Computed properties of Sb2S2Se (R-3m)

The starting structure is a calculated one from the Open Quantum Materials Database.

Structure relaxed by HSE06+D3 in the program VASP. Relaxed separately: r2SCAN+D3(BJ) (our DFT code) and the machine-learned potential PET-MAD-S 1.6+D3(BJ).

Computing times, on virtual CPUs of a shared AMD EPYC server
Method | k-points | One run
HSE06+D3 (VASP) | 3×3×3 | not given
r2SCAN+D3(BJ) (our DFT code) | 8×8×8 | 41 s on 1 CPU
TASK (VASP) | 8×8×8 | not given
r2SCAN+rVV10 (VASP) | 8×8×8 | not given
PBE0-1/3 (our DFT code) | 4×4×4 | 36 s on 1 CPU
PET-MAD-S 1.6+D3(BJ) | n/a | under 1 s on 1 CPU
One run is the wall time to compute the 5-atom cell from scratch, at fixed geometry with those k-points, plus any analysis of its bands, orbitals and charges, which differs between methods. Semilocal runs correct the energies, forces and stresses of HSE06+D3 (VASP) for a coarse k-mesh, and a single run's time leaves them out.

Spin-orbit coupling is left out of the properties listed below, though the crystal holds Sb. The formation energy's elemental references include the S8 molecule. HSE06+D3 (VASP): In tests on layered crystals, this functional mostly had a layer's own lattice within 1%, but put the layers 2 to 3% too far apart. The HSE06+D3 k-mesh is coarse, which can put its gap about 0.1 eV off.

The crystal is trigonal (R-3m). Its primitive cell in fractional coordinates:
a, b, c = 3.907, 3.907, 9.848 Å; α, β, γ = 90°, 101.44°, 120°
S 0.437 0.2185 0.6555
S 0.563 0.7815 0.3445
Se 0 0 0
Sb 0.7995 0.3998 0.1993
Sb 0.2005 0.6002 0.8007

Property | HSE06+D3 | r2SCAN+D3(BJ) | PET-MAD-S 1.6+D3(BJ)
Band gap (eV) | 1.02 | 0.66 | n/a
Formation energy (eV/atom) | n/a | −0.277 | −0.289
Volume per atom (Å³) | 25.34 | 25.20 | 25.05
Bulk modulus (GPa) | n/a | n/a | 37
Harmonic-mean electron mass (m_e) | n/a | 0.203 | n/a

In HSE06+D3 the conduction edge is mainly Sb p. PBE0-1/3 typically makes a semiconductor's gap 1.1 eV too wide. The hybrid PBE0-1/3 in our DFT code disagrees on the band gap, giving 1.92 eV. Local-orbital LDA in the program SIESTA disagrees on the band gap, giving 0.00 eV.

A sample of this composition has been made, with a cell that fits Pnma (Moustafa et al., 2009).

At 0 K, HSE06+D3 finds no imaginary vibration at the zone centre, though PET-MAD-S 1.6+D3(BJ) finds it unstable, with imaginary vibration in a supercell of 80 atoms (down to 30i cm⁻¹).